Relaxed structures: Hf2Ge

Films of Hf2Ge with (101) faces were cut to different thicknesses. Each has the bulk's composition, and bare surfaces. The in-plane lattice was held at the bulk's, and all atoms relaxed.

The (101) surface of Hf2Ge (I4/mcm), 4.1 Å film, relaxed in PBEsol (GPAW):
6
Lattice="5.3312 0 0 -1.3012 5.17 0 0 0 15.829" pbc="T T F"
Ge 3.376 1.51 6.642
Hf 0.702 2.363 6.684
Hf 3.428 4.256 7.5
Hf 0.728 4.972 8.329
Hf 4.756 1.694 9.145
Ge 2.081 2.547 9.187

The (101) surface of Hf2Ge (I4/mcm), 6.2 Å film, relaxed in PBEsol (GPAW):
9
Lattice="5.3312 0 0 -1.3012 5.17 0 0 0 17.8821" pbc="T T F"
Ge 3.381 1.52 6.715
Hf 0.651 2.334 6.679
Hf 3.454 4.315 7.371
Hf 0.684 4.94 8.552
Ge 2.086 2.546 8.941
Hf 4.75 1.771 9.33
Hf 3.468 4.304 10.511
Hf 2.231 1.103 11.203
Ge 0.775 3.551 11.167

The (101) surface of Hf2Ge (I4/mcm), 8.2 Å film, relaxed in PBEsol (GPAW):
12
Lattice="5.3312 0 0 -1.3012 5.17 0 0 0 19.9352" pbc="T T F"
Ge 3.414 1.526 6.679
Hf 0.704 2.371 6.67
Hf 3.449 4.34 7.381
Hf 0.706 4.918 8.49
Ge 2.125 2.513 8.977
Hf 4.784 1.736 9.286
Hf 3.402 4.35 10.649
Ge 0.73 3.573 10.958
Hf 2.149 1.168 11.445
Hf 4.737 1.746 12.554
Hf 2.151 3.715 13.265
Ge -0.559 4.56 13.256

The (101) surface of Hf2Ge (I4/mcm), 10.3 Å film, relaxed in PBEsol (GPAW):
15
Lattice="5.3312 0 0 -1.3012 5.17 0 0 0 21.9883" pbc="T T F"
Ge 3.388 1.509 6.696
Hf 0.675 2.357 6.672
Hf 3.452 4.321 7.381
Hf 0.688 4.91 8.517
Ge 2.13 2.502 8.953
Hf 4.781 1.732 9.288
Hf 3.435 4.319 10.603
Ge 0.777 3.55 10.994
Hf 2.175 1.146 11.386
Hf 4.669 1.82 12.7
Ge -0.57 4.606 13.035
Hf 2.117 3.795 13.471
Hf 2.173 1.162 14.607
Ge 4.793 0.414 15.292
Hf -0.355 3.16 15.316
